Relaxed structures: Sc2Se3

Biaxial strain was applied to Sc2Se3 in the (100) plane. Positive strain is tensile. The atoms and the rest of the lattice relaxed, so that the only stress is the imposed one.

Sc2Se3 (Pnma), -2% biaxial strain in the (100) plane, relaxed in r2SCAN (VASP):
{"group": "Pnma", "cell": {"a": 10.759, "b": 3.71, "c": 10.42}, "sites": [["Sc", "4c", 0.0176, 0.75, 0.6874], ["Sc", "4c", 0.1946, 0.75, 0.0001], ["Se", "4c", 0.0438, 0.25, 0.8742], ["Se", "4c", 0.1176, 0.75, 0.4452], ["Se", "4c", 0.223, 0.25, 0.1918]]}

Sc2Se3 (Pnma), -2% biaxial strain in the (100) plane, relaxed in PBE (VASP):
{"group": "Pnma", "cell": {"a": 10.793, "b": 3.719, "c": 10.402}, "sites": [["Sc", "4c", 0.0188, 0.75, 0.6879], ["Sc", "4c", 0.196, 0.75, 0.9979], ["Se", "4c", 0.0425, 0.25, 0.8754], ["Se", "4c", 0.1175, 0.75, 0.4448], ["Se", "4c", 0.2233, 0.25, 0.1925]]}

Sc2Se3 (Pnma), -1% biaxial strain in the (100) plane, relaxed in r2SCAN (VASP):
{"group": "Pnma", "cell": {"a": 10.674, "b": 3.748, "c": 10.526}, "sites": [["Sc", "4c", 0.017, 0.75, 0.6874], ["Sc", "4c", 0.1937, 0.75, 0.0009], ["Se", "4c", 0.0441, 0.25, 0.8736], ["Se", "4c", 0.1174, 0.75, 0.4449], ["Se", "4c", 0.2229, 0.25, 0.1904]]}

Sc2Se3 (Pnma), -1% biaxial strain in the (100) plane, relaxed in PBE (VASP):
{"group": "Pnma", "cell": {"a": 10.707, "b": 3.757, "c": 10.508}, "sites": [["Sc", "4c", 0.0182, 0.75, 0.688], ["Sc", "4c", 0.1952, 0.75, 0.9985], ["Se", "4c", 0.0428, 0.25, 0.8749], ["Se", "4c", 0.1172, 0.75, 0.4447], ["Se", "4c", 0.2231, 0.25, 0.1911]]}

Sc2Se3 (Pnma), +1% biaxial strain in the (100) plane, relaxed in r2SCAN (VASP):
{"group": "Pnma", "cell": {"a": 10.512, "b": 3.824, "c": 10.739}, "sites": [["Sc", "4c", 0.0156, 0.75, 0.6872], ["Sc", "4c", 0.1918, 0.75, 0.0022], ["Se", "4c", 0.0451, 0.25, 0.8727], ["Se", "4c", 0.1166, 0.75, 0.4439], ["Se", "4c", 0.2229, 0.25, 0.1873]]}

Sc2Se3 (Pnma), +1% biaxial strain in the (100) plane, relaxed in PBE (VASP):
{"group": "Pnma", "cell": {"a": 10.544, "b": 3.833, "c": 10.721}, "sites": [["Sc", "4c", 0.0169, 0.75, 0.688], ["Sc", "4c", 0.1935, 0.75, 0.9995], ["Se", "4c", 0.0437, 0.25, 0.8737], ["Se", "4c", 0.1164, 0.75, 0.4441], ["Se", "4c", 0.2228, 0.25, 0.188]]}

Sc2Se3 (Pnma), +2% biaxial strain in the (100) plane, relaxed in r2SCAN (VASP):
{"group": "Pnma", "cell": {"a": 10.435, "b": 3.862, "c": 10.845}, "sites": [["Sc", "4c", 0.0147, 0.75, 0.6871], ["Sc", "4c", 0.1908, 0.75, 0.0029], ["Se", "4c", 0.0456, 0.25, 0.8723], ["Se", "4c", 0.1161, 0.75, 0.4432], ["Se", "4c", 0.223, 0.25, 0.1856]]}

Sc2Se3 (Pnma), +2% biaxial strain in the (100) plane, relaxed in PBE (VASP):
{"group": "Pnma", "cell": {"a": 10.466, "b": 3.871, "c": 10.827}, "sites": [["Sc", "4c", 0.0161, 0.75, 0.6878], ["Sc", "4c", 0.1926, 0.75, 0.0001], ["Se", "4c", 0.0443, 0.25, 0.8732], ["Se", "4c", 0.1159, 0.75, 0.4436], ["Se", "4c", 0.2228, 0.25, 0.1863]]}

Sc2Se3 (Pnma), +2% biaxial strain in the (100) plane, other dimensions held, relaxed in r2SCAN (VASP):
{"group": "Pnma", "cell": {"a": 10.592, "b": 3.862, "c": 10.845}, "sites": [["Sc", "4c", 0.0146, 0.75, 0.6867], ["Sc", "4c", 0.1903, 0.75, 0.0038], ["Se", "4c", 0.0454, 0.25, 0.8721], ["Se", "4c", 0.1164, 0.75, 0.4438], ["Se", "4c", 0.2228, 0.25, 0.1857]]}

Sc2Se3 (Pnma), +2% biaxial strain in the (100) plane, other dimensions held, relaxed in PBE (VASP):
{"group": "Pnma", "cell": {"a": 10.624, "b": 3.871, "c": 10.827}, "sites": [["Sc", "4c", 0.0162, 0.75, 0.6875], ["Sc", "4c", 0.1924, 0.75, 0.0008], ["Se", "4c", 0.044, 0.25, 0.8731], ["Se", "4c", 0.1162, 0.75, 0.4442], ["Se", "4c", 0.2227, 0.25, 0.1863]]}
